Relaxed structures from a DFT study of As on O's site in Dy2O3 (Ia-3)

They can include metastable forms and reference structures, such as a clean host or a free molecule. Learned potentials proposed many of the starting structures, and made any amorphous part.

A periodic cell (AsDy32O47, charge -1), relaxed in r2SCAN:
80
Lattice="0 0 -10.5989 0 10.5989 0 10.5989 0 0" pbc="T T T"
Dy 7.896 2.297 -10.554
Dy 2.641 3.009 -10.565
Dy 5.295 5.299 -10.593
Dy 7.924 7.622 -10.58
Dy 0.005 10.589 -10.576
Dy 10.572 5.372 -10.54
O 3.818 1.369 -9.586
O 1.483 6.707 -9.582
O 9.119 9.212 -9.58
O 6.774 3.926 -9.512
O 4.284 9.045 -9.292
O 9.545 1.507 -9.232
O 1.002 3.82 -9.233
O 6.355 6.75 -9.207
O 6.646 1.02 -9.142
O 3.934 4.245 -9.096
O 9.21 6.363 -9.053
O 1.395 9.509 -9.134
Dy 5.335 2.641 -8.308
Dy 0.011 7.924 -8.289
Dy 2.331 5.353 -7.99
Dy 3.053 10.54 -8.004
Dy 8.237 10.562 -7.995
Dy 7.645 5.255 -7.901
Dy 0.032 2.607 -7.572
Dy 5.306 7.912 -7.621
O 1.426 0.968 -7.007
O 4.402 1.368 -6.766
O 3.951 6.328 -6.793
O 6.661 9.499 -6.814
O 9.274 4.218 -6.706
O 9.481 9.023 -6.75
O 6.38 3.753 -6.634
O 1.05 6.782 -6.647
O 9.02 1.282 -6.461
O 1.65 3.968 -6.504
O 6.811 6.639 -6.356
O 3.816 9.178 -6.356
Dy 2.889 2.412 -5.532
Dy 0.017 10.451 -5.498
Dy 5.349 5.288 -5.284
Dy 2.661 7.574 -5.298
Dy 7.965 8.239 -5.31
Dy 5.327 10.54 -5.296
Dy 8.047 2.929 -5.215
Dy 0.099 5.108 -5.17
O 3.874 3.933 -4.29
O 9.152 6.666 -4.269
O 1.513 9.225 -4.284
O 6.811 1.338 -4.238
As 0.714 2.009 -4.212
O 3.955 1.037 -3.864
O 4.268 6.771 -3.92
O 6.375 9.056 -3.924
O 9.242 9.52 -3.873
O 6.644 4.257 -3.771
O 1.404 6.335 -3.777
O 9.371 3.953 -3.721
Dy 5.31 2.628 -3.002
Dy 0.012 7.951 -3.018
Dy 2.277 0.069 -2.705
Dy 2.987 5.241 -2.652
Dy 7.669 10.59 -2.668
Dy 8.231 5.391 -2.627
Dy 5.269 7.958 -2.317
Dy 10.464 2.799 -1.953
O 6.606 6.396 -1.459
O 3.898 9.582 -1.548
O 9.165 1.04 -1.388
O 6.338 1.486 -1.385
O 4.253 3.778 -1.369
O 1.37 4.36 -1.373
O 9.532 6.869 -1.357
O 1.042 9.147 -1.412
O 3.782 6.653 -1.054
O 6.794 9.235 -1.057
O 1.463 1.41 -1.008
O 8.954 4.061 -0.894
Dy 5.282 0.001 -0.058
Dy 2.632 8.297 -0.059

A periodic cell (AsDy32O47, charge +1), relaxed in r2SCAN:
80
Lattice="0 0 -10.5989 0 10.5989 0 10.5989 0 0" pbc="T T T"
Dy 7.909 2.28 -10.554
Dy 2.686 3.01 -10.571
Dy 10.594 10.552 -10.564
Dy 0.002 5.35 -10.538
O 1.476 6.723 -9.575
O 9.13 9.186 -9.594
O 3.792 1.369 -9.548
O 6.795 3.921 -9.534
O 9.575 1.484 -9.243
O 1.034 3.793 -9.246
O 6.351 6.781 -9.235
O 4.247 9.103 -9.236
O 6.635 1.026 -9.14
O 3.962 4.26 -9.13
O 9.218 6.352 -9.076
O 1.371 9.561 -9.068
Dy 5.322 2.651 -8.313
Dy 10.594 7.93 -8.291
Dy 2.388 5.373 -8.024
Dy 8.195 10.523 -8.027
Dy 7.626 5.282 -7.937
Dy 2.999 10.583 -7.939
Dy 0.012 2.629 -7.576
Dy 5.299 7.936 -7.627
O 9.252 4.239 -6.753
O 3.953 6.363 -6.775
O 6.635 9.514 -6.782
O 1.406 1.03 -6.664
O 4.333 1.469 -6.716
O 6.348 3.776 -6.656
O 1.063 6.821 -6.66
O 9.466 9.015 -6.708
O 8.924 1.255 -6.529
O 1.698 4.015 -6.545
O 6.802 6.651 -6.366
O 3.801 9.223 -6.35
Dy 2.857 2.473 -5.467
Dy 10.462 10.439 -5.436
Dy 7.939 2.903 -5.34
Dy 0.116 5.282 -5.339
Dy 5.351 5.327 -5.278
Dy 2.673 7.625 -5.293
Dy 7.909 8.225 -5.286
Dy 5.295 10.565 -5.294
As 0.22 2.429 -4.478
O 3.878 3.974 -4.258
O 9.134 6.603 -4.272
O 1.465 9.309 -4.269
O 6.768 1.347 -4.247
O 3.822 1.107 -3.857
O 4.267 6.807 -3.917
O 6.336 9.089 -3.916
O 9.601 3.729 -3.753
O 6.732 4.223 -3.81
O 1.396 6.361 -3.808
O 9.204 9.5 -3.828
Dy 5.309 2.652 -2.996
Dy 0.001 7.932 -2.995
Dy 2.993 5.297 -2.639
Dy 8.288 5.312 -2.624
Dy 2.343 10.565 -2.626
Dy 7.622 10.593 -2.647
Dy 5.303 7.942 -2.304
Dy 10.552 2.706 -1.879
O 6.683 6.342 -1.523
O 3.909 9.565 -1.535
O 9.19 1.009 -1.407
O 6.328 1.486 -1.381
O 4.267 3.805 -1.382
O 1.395 4.326 -1.399
O 9.55 6.808 -1.373
O 1.062 9.095 -1.379
O 1.52 1.36 -1.07
O 3.816 6.676 -1.031
O 6.782 9.225 -1.038
O 9.038 3.983 -0.931
Dy 5.277 0.003 -0.019
Dy 5.328 5.293 -0.017
Dy 7.943 7.603 -0.006
Dy 2.651 8.29 -0.004

A periodic cell (AsDy32O47, charge +3), relaxed in r2SCAN:
80
Lattice="0 0 -10.5989 0 10.5989 0 10.5989 0 0" pbc="T T T"
Dy 5.326 0.004 -10.554
Dy 0.107 10.503 -10.562
Dy 0.029 5.354 -10.549
Dy 2.782 8.179 -10.505
O 3.8 1.383 -9.594
O 6.848 3.926 -9.574
O 9.153 9.237 -9.61
O 1.529 6.656 -9.505
O 9.6 1.473 -9.333
O 1.071 3.803 -9.247
O 6.346 6.794 -9.229
O 4.308 9.159 -9.18
O 6.702 1.084 -9.135
O 3.947 4.255 -9.126
O 9.235 6.353 -9.1
O 1.382 9.581 -9.045
Dy 5.34 2.688 -8.328
Dy 0.018 7.91 -8.315
Dy 3.027 0.019 -7.979
Dy 8.265 0.002 -8.031
Dy 7.623 5.308 -7.956
Dy 2.348 5.296 -7.938
Dy 10.594 2.692 -7.655
Dy 5.309 7.948 -7.615
O 9.234 4.252 -6.802
O 3.94 6.361 -6.786
O 6.66 9.578 -6.819
O 1.418 1.119 -6.741
O 4.29 1.547 -6.723
O 6.361 3.814 -6.683
O 1.067 6.835 -6.672
O 9.503 9.04 -6.732
O 9.131 1.334 -6.415
O 6.823 6.692 -6.35
O 3.777 9.255 -6.354
O 1.486 3.947 -6.35
Dy 0.029 10.476 -5.64
Dy 5.275 0.004 -5.365
Dy 2.81 2.404 -5.449
Dy 7.957 2.975 -5.324
Dy 5.337 5.33 -5.311
Dy 10.597 5.362 -5.347
Dy 2.676 7.622 -5.317
Dy 7.897 8.28 -5.339
O 6.688 1.405 -4.3
O 3.827 3.974 -4.288
O 1.45 9.314 -4.252
O 9.129 6.762 -4.232
O 9.622 3.834 -3.958
O 6.304 9.117 -3.963
O 3.77 1.107 -3.859
O 4.274 6.824 -3.938
O 9.149 9.747 -3.857
O 6.708 4.259 -3.822
O 1.389 6.367 -3.808
Dy 5.268 2.71 -3.021
As 10.304 0.198 -2.851
Dy 0.091 7.881 -2.909
Dy 7.32 0.028 -2.68
Dy 3.037 5.352 -2.659
Dy 8.288 5.356 -2.68
Dy 2.478 10.452 -2.551
Dy -0.001 2.953 -2.253
Dy 5.343 7.901 -2.305
O 9.149 1.123 -1.732
O 1.41 4.365 -1.476
O 6.713 6.338 -1.499
O 4.04 9.529 -1.471
O 6.313 1.526 -1.383
O 4.255 3.825 -1.396
O 9.566 6.801 -1.362
O 1.292 8.867 -1.255
O 1.466 1.396 -1.232
O 9.134 3.953 -1.051
O 3.882 6.657 -1.046
O 6.806 9.232 -1.044
Dy 7.937 2.344 -0.005
Dy 2.682 3.012 -0.02
Dy 5.34 5.286 -0.014
Dy 7.954 7.612 0

A periodic cell (AsDy32O47, atomic moments summing to 0.8 μB), relaxed in r2SCAN:
80
Lattice="0 0 -10.5989 0 10.5989 0 10.5989 0 0" pbc="T T T"
Dy 7.894 2.286 -10.555
Dy 2.667 3.014 -10.563
Dy 7.932 7.613 -10.596
Dy 10.595 10.57 -10.566
Dy 10.588 5.371 -10.538
O 3.813 1.37 -9.576
O 1.484 6.714 -9.576
O 9.121 9.201 -9.586
O 6.783 3.921 -9.522
O 4.273 9.064 -9.282
O 9.554 1.499 -9.238
O 1.017 3.81 -9.239
O 6.358 6.762 -9.223
O 6.638 1.021 -9.144
O 3.948 4.254 -9.11
O 9.218 6.362 -9.064
O 1.389 9.526 -9.116
Dy 5.332 2.647 -8.308
Dy 0.007 7.929 -8.289
Dy 2.356 5.363 -8.003
Dy 8.219 10.547 -8.009
Dy 3.034 10.556 -7.987
Dy 7.641 5.265 -7.919
Dy 0.028 2.61 -7.577
Dy 5.304 7.919 -7.628
O 1.424 0.977 -6.895
O 3.953 6.341 -6.784
O 6.646 9.508 -6.801
O 4.365 1.418 -6.743
O 9.271 4.222 -6.727
O 1.054 6.797 -6.65
O 9.47 9.017 -6.737
O 6.376 3.759 -6.641
O 8.985 1.271 -6.487
O 1.667 3.986 -6.518
O 6.808 6.643 -6.364
O 3.812 9.197 -6.36
Dy 2.857 2.43 -5.505
Dy 10.554 10.435 -5.492
Dy 8.016 2.915 -5.264
Dy 5.355 5.302 -5.283
Dy 2.67 7.6 -5.3
Dy 7.938 8.234 -5.301
Dy 5.308 10.551 -5.299
Dy 0.105 5.192 -5.249
As 0.487 2.201 -4.307
O 3.869 3.945 -4.287
O 9.143 6.636 -4.273
O 1.498 9.28 -4.282
O 6.784 1.342 -4.246
O 3.869 1.076 -3.873
O 4.269 6.786 -3.923
O 6.355 9.074 -3.924
O 9.229 9.512 -3.863
O 6.689 4.238 -3.789
O 1.405 6.356 -3.792
O 9.487 3.857 -3.739
Dy 5.308 2.64 -3.006
Dy 0.005 7.946 -3.013
Dy 2.296 0.031 -2.662
Dy 2.993 5.268 -2.65
Dy 7.652 10.593 -2.665
Dy 8.265 5.346 -2.629
Dy 5.286 7.949 -2.315
Dy 10.504 2.761 -1.875
O 3.889 9.586 -1.559
O 6.646 6.369 -1.496
O 9.173 1.023 -1.391
O 6.331 1.485 -1.391
O 4.26 3.79 -1.379
O 1.389 4.352 -1.378
O 9.544 6.844 -1.369
O 1.049 9.129 -1.404
O 6.787 9.23 -1.056
O 1.489 1.392 -1.033
O 3.801 6.665 -1.05
O 8.989 4.031 -0.901
Dy 5.281 0.001 -0.048
Dy 5.316 5.297 -0.009
Dy 2.64 8.29 -0.039

A periodic cell (AsDy32O47, charge +2, atomic moments summing to 0.7 μB), relaxed in r2SCAN:
80
Lattice="0 0 -10.5989 0 10.5989 0 10.5989 0 0" pbc="T T T"
Dy 7.914 2.28 -10.556
Dy 2.688 3.006 -10.573
Dy 2.661 8.28 -10.589
Dy 10.597 10.556 -10.568
Dy 0.004 5.341 -10.536
O 3.795 1.367 -9.552
O 6.793 3.923 -9.554
O 1.492 6.701 -9.563
O 9.12 9.201 -9.584
O 9.57 1.48 -9.221
O 1.045 3.792 -9.219
O 6.344 6.789 -9.239
O 4.247 9.11 -9.227
O 6.654 1.024 -9.13
O 3.946 4.26 -9.121
O 9.217 6.347 -9.082
O 1.37 9.572 -9.065
Dy 5.322 2.653 -8.341
Dy 10.597 7.933 -8.326
Dy 7.608 5.294 -7.959
Dy 2.372 5.35 -7.997
Dy 8.215 10.537 -8.007
Dy 3.004 10.579 -7.946
Dy 10.597 2.643 -7.58
Dy 5.295 7.938 -7.625
O 9.219 4.245 -6.764
O 3.945 6.36 -6.771
O 6.647 9.515 -6.778
O 4.36 1.468 -6.724
O 6.311 3.79 -6.674
O 1.058 6.85 -6.676
O 9.486 8.991 -6.709
O 1.416 1.057 -6.63
O 8.967 1.238 -6.433
O 1.652 4.021 -6.436
O 6.801 6.654 -6.362
O 3.801 9.227 -6.344
Dy 2.925 2.428 -5.469
Dy 10.51 10.362 -5.456
Dy 7.851 2.927 -5.378
Dy 0.05 5.404 -5.395
Dy 5.337 5.34 -5.277
Dy 2.679 7.624 -5.29
Dy 7.899 8.232 -5.282
Dy 5.305 10.553 -5.292
As 0.178 2.486 -4.616
O 9.113 6.61 -4.253
O 6.76 1.351 -4.247
O 3.878 3.966 -4.249
O 1.484 9.296 -4.248
O 3.817 1.106 -3.856
O 4.259 6.809 -3.915
O 6.34 9.09 -3.915
O 9.627 3.686 -3.789
O 6.744 4.216 -3.819
O 1.372 6.355 -3.82
O 9.227 9.52 -3.834
Dy 5.311 2.653 -2.979
Dy 0 7.935 -2.969
Dy 2.99 5.304 -2.642
Dy 8.273 5.318 -2.606
Dy 2.369 10.539 -2.6
Dy 7.619 10.589 -2.645
Dy 5.311 7.936 -2.3
Dy 10.563 2.698 -1.919
O 6.683 6.332 -1.517
O 3.926 9.553 -1.519
O 9.207 1.019 -1.43
O 6.339 1.484 -1.377
O 4.259 3.808 -1.379
O 1.387 4.306 -1.415
O 9.552 6.795 -1.366
O 1.067 9.088 -1.364
O 1.52 1.36 -1.089
O 9.063 3.963 -0.958
O 3.811 6.676 -1.039
O 6.789 9.223 -1.043
Dy 5.31 5.298 -0.013
Dy 7.943 7.607 -0.004
Dy 5.294 10.595 -0.01

A periodic cell (AsDy32O47, charge +5), relaxed in r2SCAN:
80
Lattice="0 0 -10.5989 0 10.5989 0 10.5989 0 0" pbc="T T T"
Dy 7.884 2.36 -10.578
Dy 5.315 0.009 -10.546
Dy 0.015 5.324 -10.523
Dy 2.794 8.219 -10.481
Dy 0.067 0.118 -10.343
O 3.78 1.367 -9.595
O 6.835 3.937 -9.579
O 1.512 6.689 -9.556
O 9.158 9.308 -9.558
O 9.513 1.572 -9.241
O 1.074 3.781 -9.243
O 6.377 6.812 -9.245
O 4.278 9.087 -9.208
O 6.667 1.066 -9.126
O 3.948 4.269 -9.133
O 9.236 6.378 -9.106
O 1.422 9.555 -9.136
Dy 5.331 2.702 -8.329
Dy 0.005 7.911 -8.317
Dy 3.046 0.007 -7.966
Dy 8.229 0.016 -7.965
Dy 2.351 5.317 -7.967
Dy 7.63 5.308 -7.963
Dy 0.008 2.704 -7.61
Dy 5.322 7.92 -7.62
O 9.238 4.242 -6.809
O 3.948 6.351 -6.791
O 6.669 9.549 -6.804
O 1.441 1.08 -6.74
O 4.319 1.516 -6.747
O 6.367 3.807 -6.689
O 1.071 6.838 -6.686
O 9.518 9.038 -6.693
O 1.516 3.948 -6.379
O 6.829 6.686 -6.359
O 3.797 9.248 -6.355
O 9.174 1.303 -6.335
Dy 0.075 10.435 -5.635
Dy 2.866 2.443 -5.503
Dy 0.021 5.31 -5.386
Dy 5.312 10.595 -5.375
Dy 7.964 2.966 -5.326
Dy 5.352 5.322 -5.316
Dy 2.704 7.605 -5.324
Dy 7.88 8.247 -5.345
O 6.732 1.381 -4.282
O 3.86 3.963 -4.29
O 9.117 6.705 -4.253
O 1.481 9.309 -4.2
O 9.667 3.768 -3.967
O 3.818 1.147 -3.902
O 1.421 6.296 -3.853
O 4.287 6.811 -3.935
O 6.329 9.108 -3.947
O 6.734 4.249 -3.829
O 9.254 9.656 -3.669
Dy 5.317 2.724 -3.022
Dy 0.027 7.705 -3.038
As 10.374 0.116 -2.771
Dy 3.063 5.327 -2.666
Dy 8.273 5.307 -2.662
Dy 7.335 10.597 -2.657
Dy 2.575 10.578 -2.647
Dy 5.328 7.886 -2.301
Dy 0.043 2.966 -2.229
O 0.486 9.516 -1.661
O 9.258 0.924 -1.647
O 1.415 4.383 -1.468
O 6.728 6.351 -1.504
O 6.324 1.496 -1.379
O 4.286 3.829 -1.398
O 9.617 6.774 -1.372
O 3.881 9.487 -1.446
O 1.491 1.422 -1.273
O 9.138 3.9 -1.06
O 3.849 6.681 -1.032
O 6.741 9.226 -1.036
Dy 2.709 3.03 -0.016
Dy 5.341 5.311 -0.007
Dy 7.975 7.647 -0.006

A periodic cell (AsDy32O47, charge +4, atomic moments summing to 0.7 μB), relaxed in r2SCAN:
80
Lattice="0 0 -10.5989 0 10.5989 0 10.5989 0 0" pbc="T T T"
Dy 7.907 2.355 -10.581
Dy 0.016 5.349 -10.529
Dy 2.717 8.236 -10.548
Dy 0.102 10.58 -10.462
Dy 5.321 10.594 -10.549
O 3.79 1.376 -9.604
O 6.833 3.933 -9.579
O 9.149 9.261 -9.597
O 1.513 6.681 -9.536
O 9.564 1.512 -9.299
O 1.068 3.801 -9.246
O 6.355 6.801 -9.233
O 4.265 9.123 -9.21
O 6.684 1.079 -9.126
O 3.938 4.262 -9.13
O 9.228 6.356 -9.098
O 1.378 9.584 -9.028
Dy 5.329 2.697 -8.331
Dy 0.004 7.903 -8.317
Dy 3.041 0.013 -7.977
Dy 8.245 0.001 -8.009
Dy 2.343 5.315 -7.956
Dy 7.618 5.306 -7.958
Dy 0.003 2.698 -7.638
Dy 5.299 7.937 -7.632
O 9.232 4.245 -6.804
O 3.938 6.358 -6.787
O 6.653 9.563 -6.819
O 1.436 1.113 -6.744
O 4.31 1.532 -6.733
O 6.363 3.807 -6.686
O 1.065 6.841 -6.677
O 9.489 9.024 -6.725
O 9.155 1.306 -6.378
O 1.495 3.957 -6.363
O 6.817 6.686 -6.358
O 3.781 9.253 -6.352
Dy 0.07 10.432 -5.699
Dy 2.842 2.43 -5.48
Dy 0.003 5.346 -5.362
Dy 5.288 10.596 -5.365
Dy 7.961 2.969 -5.324
Dy 5.34 5.323 -5.314
Dy 2.69 7.615 -5.323
Dy 7.881 8.249 -5.349
O 6.711 1.389 -4.289
O 3.844 3.971 -4.286
O 9.129 6.749 -4.231
O 1.447 9.325 -4.237
O 9.641 3.808 -3.958
O 6.329 9.108 -3.957
O 3.781 1.129 -3.882
O 4.282 6.822 -3.94
O 6.718 4.251 -3.829
O 1.403 6.34 -3.823
O 9.23 9.691 -3.729
Dy 5.288 2.714 -3.018
As 10.34 0.241 -2.904
Dy 0.087 7.804 -2.941
Dy 7.323 0.008 -2.664
Dy 3.055 5.347 -2.663
Dy 8.276 5.341 -2.674
Dy 2.519 10.494 -2.582
Dy 5.336 7.895 -2.302
Dy 0.027 2.995 -2.227
O 9.229 0.981 -1.699
O 1.416 4.396 -1.466
O 6.709 6.338 -1.5
O 4.006 9.524 -1.471
O 6.334 1.512 -1.379
O 4.265 3.831 -1.395
O 9.573 6.78 -1.365
O 1.46 1.418 -1.272
O 1.122 9.045 -1.301
O 9.131 3.926 -1.053
O 3.848 6.687 -1.043
O 6.786 9.224 -1.037
Dy 2.692 3.024 -0.014
Dy 5.323 5.312 -0.007
Dy 7.958 7.617 0.001

A periodic cell (AsDy32O47, charge +3), relaxed in r2SCAN:
80
Lattice="0 0 -10.5989 0 10.5989 0 10.5989 0 0" pbc="T T T"
Dy 2.707 2.998 -10.555
Dy 7.95 7.597 -10.587
Dy 2.693 8.268 -10.589
Dy 0.014 5.341 -10.523
O 3.812 1.361 -9.552
O 6.815 3.913 -9.57
O 9.169 9.182 -9.616
O 1.568 6.66 -9.518
O 9.566 1.463 -9.283
O 6.671 1.022 -9.163
O 6.347 6.775 -9.229
O 4.26 9.1 -9.22
O 1.083 3.799 -9.082
O 3.943 4.26 -9.086
O 9.244 6.341 -9.06
O 1.389 9.575 -9.081
Dy 5.356 2.639 -8.345
Dy 0.025 7.946 -8.334
Dy 8.187 10.484 -8.062
Dy 2.347 5.34 -7.984
Dy 7.607 5.286 -7.962
Dy 3.022 10.571 -7.953
Dy 10.49 2.568 -7.644
Dy 5.282 7.901 -7.619
O 9.221 4.229 -6.766
O 6.647 9.479 -6.806
O 4.409 1.427 -6.736
O 6.33 3.775 -6.666
O 3.929 6.303 -6.744
O 1.089 6.779 -6.691
O 9.53 8.969 -6.705
O 1.424 1.115 -6.643
O 8.9 1.202 -6.535
O 6.821 6.646 -6.355
O 3.804 9.208 -6.341
O 1.27 3.773 -5.838
Dy 10.493 10.417 -5.482
Dy 3.042 2.326 -5.391
Dy 7.888 2.895 -5.384
Dy 10.478 5.57 -5.364
Dy 5.375 5.331 -5.259
Dy 2.681 7.621 -5.271
Dy 7.891 8.263 -5.291
Dy 5.351 10.516 -5.305
As 0.304 2.603 -4.764
O 3.907 3.947 -4.26
O 1.477 9.333 -4.261
O 6.784 1.336 -4.248
O 9.04 6.688 -4.177
O 9.775 3.785 -3.876
O 4.254 6.794 -3.908
O 6.352 9.076 -3.91
O 9.24 9.574 -3.854
O 3.882 1.07 -3.842
O 6.793 4.195 -3.805
O 1.33 6.393 -3.813
Dy 5.361 2.656 -2.957
Dy 0 7.987 -2.944
Dy 2.98 5.3 -2.65
Dy 8.282 5.323 -2.577
Dy 2.405 10.521 -2.597
Dy 7.627 10.583 -2.644
Dy 5.324 7.919 -2.297
Dy 0.022 2.731 -1.984
O 9.256 1.046 -1.502
O 6.694 6.318 -1.498
O 3.946 9.53 -1.512
O 6.357 1.469 -1.382
O 4.259 3.798 -1.373
O 1.406 4.306 -1.362
O 1.104 9.089 -1.363
O 9.582 6.793 -1.331
O 1.546 1.374 -1.126
O 9.125 3.95 -0.979
O 3.815 6.657 -1.049
O 6.807 9.21 -1.037
Dy 7.928 2.28 -0.003
Dy 5.308 5.291 -0.005
Dy 0.024 10.56 -0.007
Dy 5.306 10.584 -0.012

A periodic cell (AsDy64O95, charge -1), relaxed in r2SCAN:
160
Lattice="-10.5989 -10.5989 0 -10.5989 0 -10.5989 0 -10.5989 -10.5989" pbc="T T T"
O -12.069 -11.961 -20.196
O -14.872 -14.393 -19.811
O -17.28 -16.955 -19.711
Dy -12.962 -10.612 -18.604
Dy -13.606 -15.887 -18.544
Dy -15.92 -13.233 -18.211
Dy -10.554 -7.994 -18.178
O -9.175 -9.641 -17.593
O -16.797 -19.823 -17.364
O -17.259 -14.839 -17.394
O -14.563 -11.64 -17.394
O -14.877 -17.395 -17.268
O -11.73 -12.173 -17.346
O -19.545 -17.239 -17.106
O -12.17 -9.307 -17.06
O -14.406 -14.519 -16.956
Dy -18.299 -18.773 -16.124
Dy -10.588 -10.739 -16.088
Dy -13.256 -18.205 -15.898
Dy -15.87 -15.864 -15.886
Dy -10.606 -15.884 -15.896
Dy -18.557 -13.612 -15.891
Dy -13.275 -12.915 -15.903
Dy -15.899 -10.597 -15.879
Dy -10.493 -5.497 -15.761
O -14.38 -19.844 -14.852
O -17.3 -17.256 -14.876
O -12.103 -14.529 -14.856
O -9.091 -11.963 -14.864
O -14.406 -9.238 -14.819
As -9.882 -8.573 -14.795
O -11.632 -17.396 -14.534
O -16.939 -14.415 -14.509
O -14.856 -12.098 -14.517
O -11.971 -11.676 -14.461
O -14.5 -16.943 -14.398
O -19.788 -14.868 -14.366
O -9.232 -14.846 -14.396
O -6.631 -9.557 -14.449
O -11.832 -6.652 -14.306
Dy -15.877 -18.563 -13.599
Dy -10.6 -13.226 -13.595
Dy -13.537 -10.591 -13.257
Dy -8.321 -10.521 -13.281
Dy -18.207 -15.959 -13.239
Dy -12.892 -15.899 -13.247
Dy -2.975 -10.608 -13.242
Dy -12.975 -5.209 -13.215
Dy -10.593 -18.555 -12.913
Dy -15.882 -13.273 -12.906
Dy -5.339 -13.216 -12.897
Dy -10.733 -7.794 -12.534
O -11.955 -20.16 -12.102
O -9.228 -16.95 -12.106
O -14.512 -14.875 -12.08
O -17.253 -11.671 -12.109
O -6.709 -11.592 -12.11
O -11.64 -14.391 -11.971
O -20.126 -12.105 -11.978
O -9.58 -12.043 -11.984
O -12.041 -9.547 -11.964
O -14.869 -9.114 -11.958
O -4.239 -9.099 -11.978
O -6.341 -6.835 -11.957
O -9.225 -6.233 -11.943
O -11.665 -3.743 -11.934
O -12.093 -17.274 -11.653
O -14.366 -11.99 -11.658
O -17.37 -14.569 -11.644
O -6.838 -14.504 -11.639
O -3.834 -11.941 -11.628
O -9.144 -9.188 -11.566
O -12.232 -6.535 -11.465
Dy -7.955 -18.214 -10.599
Dy -10.596 -15.905 -10.602
Dy -5.328 -15.872 -10.589
Dy -13.237 -13.612 -10.579
Dy -18.53 -12.942 -10.621
Dy -7.981 -12.868 -10.615
Dy -21.17 -10.598 -10.596
Dy -15.877 -10.631 -10.625
Dy -10.621 -10.607 -10.561
Dy -5.33 -10.563 -10.613
Dy -2.632 -8.295 -10.603
Dy -5.269 -5.325 -10.582
Dy -13.281 -2.953 -10.582
Dy -13.31 -8.299 -10.535
Dy -7.949 -7.582 -10.549
Dy -10.62 -5.218 -10.521
O -9.135 -14.489 -9.591
O -17.37 -9.247 -9.6
O -12.105 -11.994 -9.514
O -6.8 -9.211 -9.522
O -14.449 -6.656 -9.528
O -3.774 -6.69 -9.518
O -9.083 -3.926 -9.518
O -9.573 -17.396 -9.261
O -16.894 -12.163 -9.263
O -1.036 -9.101 -9.251
O -14.82 -14.45 -9.204
O -6.361 -12.08 -9.239
O -11.658 -9.094 -9.186
O -9.571 -6.776 -9.181
O -11.958 -14.882 -9.082
O -9.238 -11.648 -9.076
O -14.525 -9.579 -9.098
O -3.953 -9.548 -9.129
O -6.653 -6.341 -9.07
O -11.996 -4.205 -9.059
O -9.19 -1.089 -9.144
Dy -10.596 -13.278 -8.252
Dy -15.888 -7.955 -8.33
Dy -5.276 -7.95 -8.254
Dy -10.59 -2.642 -8.308
Dy -8.275 -15.849 -8
Dy -18.139 -10.659 -8
Dy -12.904 -10.613 -7.919
Dy -7.615 -10.593 -7.935
Dy -8.281 -5.3 -7.917
Dy -2.936 -5.349 -7.89
Dy -10.605 -7.946 -7.583
Dy -5.27 -2.701 -7.599
O -14.498 -11.7 -6.795
O -9.229 -9.548 -6.786
O -11.984 -6.337 -6.793
O -6.658 -4.281 -6.776
O -11.628 -12.092 -6.655
O -6.346 -9.103 -6.654
O -1.31 -6.387 -6.698
O -9.544 -3.781 -6.661
O -9.558 -14.436 -6.636
O -4.195 -6.844 -6.622
O -6.811 -11.968 -6.335
O -12.096 -9.23 -6.322
O -9.107 -6.663 -6.319
O -3.781 -3.964 -6.327
O -6.764 -1.42 -6.35
Dy -13.204 -12.946 -5.287
Dy -10.595 -10.604 -5.287
Dy -7.951 -8.294 -5.287
Dy -5.275 -5.339 -5.282
Dy -7.923 -3.002 -5.286
Dy -5.268 -0.056 -5.296
Dy -2.549 -7.669 -5.206
O -9.099 -11.979 -4.256
O -6.81 -6.678 -4.248
O -1.439 -3.929 -4.248
O -9.55 -9.113 -3.923
O -6.334 -3.815 -3.915
O -4.219 -1.533 -3.913
O -11.954 -11.649 -3.793
O -6.678 -9.556 -3.797
O -3.981 -6.338 -3.757
Dy -10.585 -13.268 -2.992
Dy -5.306 -7.953 -2.971
Dy -8.283 -10.615 -2.65
Dy -7.613 -5.3 -2.647
O -4.001 -4.181 -1.454
O -6.348 -6.778 -1.363
O -9.09 -9.231 -1.061
